Relaxed structures: SrO

Hydrostatic pressure was applied to SrO. The atoms and the lattice relaxed at each pressure.

SrO (Fm-3m), at 2 GPa, relaxed in r2SCAN (VASP):
{"group": "Fm-3m", "cell": {"a": 5.134}, "sites": [["O", "4a", 0, 0, 0], ["Sr", "4b", 0, 0, 0.5]]}

SrO (Fm-3m), at 2 GPa, relaxed in PBEsol (GPAW):
{"group": "Fm-3m", "cell": {"a": 5.098}, "sites": [["O", "4a", 0, 0, 0], ["Sr", "4b", 0, 0, 0.5]]}

SrO (Fm-3m), at 2 GPa, relaxed in PBE (SIESTA):
{"group": "Fm-3m", "cell": {"a": 5.153}, "sites": [["O", "4a", 0, 0, 0], ["Sr", "4b", 0, 0, 0.5]]}

SrO (Fm-3m), at 4 GPa, relaxed in r2SCAN (VASP):
{"group": "Fm-3m", "cell": {"a": 5.103}, "sites": [["O", "4a", 0, 0, 0], ["Sr", "4b", 0, 0, 0.5]]}

SrO (Fm-3m), at 4 GPa, relaxed in PBE (SIESTA):
{"group": "Fm-3m", "cell": {"a": 5.12}, "sites": [["O", "4a", 0, 0, 0], ["Sr", "4b", 0, 0, 0.5]]}

SrO (Fm-3m), at 6 GPa, relaxed in r2SCAN (VASP):
{"group": "Fm-3m", "cell": {"a": 5.073}, "sites": [["O", "4a", 0, 0, 0], ["Sr", "4b", 0, 0, 0.5]]}

SrO (Fm-3m), at 6 GPa, relaxed in PBE (SIESTA):
{"group": "Fm-3m", "cell": {"a": 5.09}, "sites": [["O", "4a", 0, 0, 0], ["Sr", "4b", 0, 0, 0.5]]}

SrO (Fm-3m), at 8 GPa, relaxed in r2SCAN (VASP):
{"group": "Fm-3m", "cell": {"a": 5.046}, "sites": [["O", "4a", 0, 0, 0], ["Sr", "4b", 0, 0, 0.5]]}

SrO (Fm-3m), at 8 GPa, relaxed in PBE (SIESTA):
{"group": "Fm-3m", "cell": {"a": 5.064}, "sites": [["O", "4a", 0, 0, 0], ["Sr", "4b", 0, 0, 0.5]]}
